Relaxed structures: NiTe

In NiTe, every Ni atom was replaced by Mg, Mn, Fe or Co. Each began in the structure of NiTe, and the atoms and the lattice relaxed within its symmetry.

NiTe (I4/m), relaxed in r2SCAN:
{"group": "I4/m", "cell": {"a": 9.201, "c": 3.783}, "sites": [["Ni", "8h", 0.084, 0.183, 0], ["Te", "8h", 0.088, 0.7474, 0.5]]}

NiTe (I4/m), relaxed in PBEsol:
{"group": "I4/m", "cell": {"a": 9.044, "c": 3.788}, "sites": [["Ni", "8h", 0.0818, 0.1831, 0], ["Te", "8h", 0.089, 0.7466, 0.5]]}

NiTe (I4/m), relaxed in r2SCAN+SOC:
{"group": "I4/m", "cell": {"a": 9.202, "c": 3.784}, "sites": [["Ni", "8h", 0.084, 0.1827, 0], ["Te", "8h", 0.0878, 0.7471, 0.5]]}

MgTe (I4/m), relaxed in r2SCAN:
{"group": "I4/m", "cell": {"a": 11.127, "c": 4.068}, "sites": [["Mg", "8h", 0.1013, 0.2188, 0], ["Te", "8h", 0.0824, 0.7566, 0.5]]}

MgTe (I4/m), relaxed in PBEsol:
{"group": "I4/m", "cell": {"a": 11.063, "c": 4.044}, "sites": [["Mg", "8h", 0.1017, 0.2171, 0], ["Te", "8h", 0.0824, 0.7564, 0.5]]}

MnTe (I4/m), spin-polarized, unstable to distortion according to a learned potential, relaxed in r2SCAN:
{"group": "I4/m", "cell": {"a": 10.326, "c": 4.054}, "sites": [["Mn", "8h", 0.0948, 0.1863, 0], ["Te", "8h", 0.0815, 0.742, 0.5]]}

MnTe (I4/m), spin-polarized, unstable to distortion according to a learned potential, relaxed in PBEsol:
{"group": "I4/m", "cell": {"a": 9.336, "c": 3.817}, "sites": [["Mn", "8h", 0.0861, 0.1715, 0], ["Te", "8h", 0.0828, 0.7368, 0.5]]}

FeTe (I4/m), spin-polarized, unstable to distortion according to a learned potential, relaxed in r2SCAN:
{"group": "I4/m", "cell": {"a": 9.441, "c": 4.017}, "sites": [["Fe", "8h", 0.0819, 0.1601, 0], ["Te", "8h", 0.083, 0.7356, 0.5]]}

FeTe (I4/m), spin-polarized, unstable to distortion according to a learned potential, relaxed in PBEsol:
{"group": "I4/m", "cell": {"a": 8.947, "c": 3.894}, "sites": [["Fe", "8h", 0.0776, 0.1701, 0], ["Te", "8h", 0.0866, 0.741, 0.5]]}

CoTe (I4/m), relaxed in r2SCAN:
{"group": "I4/m", "cell": {"a": 9.079, "c": 3.721}, "sites": [["Co", "8h", 0.0774, 0.1842, 0], ["Te", "8h", 0.0929, 0.7461, 0.5]]}

CoTe (I4/m), relaxed in PBEsol:
{"group": "I4/m", "cell": {"a": 8.962, "c": 3.699}, "sites": [["Co", "8h", 0.0768, 0.1837, 0], ["Te", "8h", 0.0935, 0.7454, 0.5]]}

CoTe (I4/m), relaxed in r2SCAN+SOC:
{"group": "I4/m", "cell": {"a": 9.083, "c": 3.721}, "sites": [["Co", "8h", 0.0776, 0.1839, 0], ["Te", "8h", 0.0929, 0.746, 0.5]]}

MnTe (I4/m), held on the lattice of NiTe, spin-polarized, relaxed in r2SCAN:
{"group": "I4/m", "cell": {"a": 9.2, "c": 3.783}, "sites": [["Mn", "8h", 0.1073, 0.1728, 0], ["Te", "8h", 0.0635, 0.7202, 0.5]]}

MnTe (I4/m), held on the lattice of NiTe, spin-polarized, relaxed in PBEsol:
{"group": "I4/m", "cell": {"a": 9.044, "c": 3.788}, "sites": [["Mn", "8h", 0.0893, 0.1697, 0], ["Te", "8h", 0.0782, 0.732, 0.5]]}
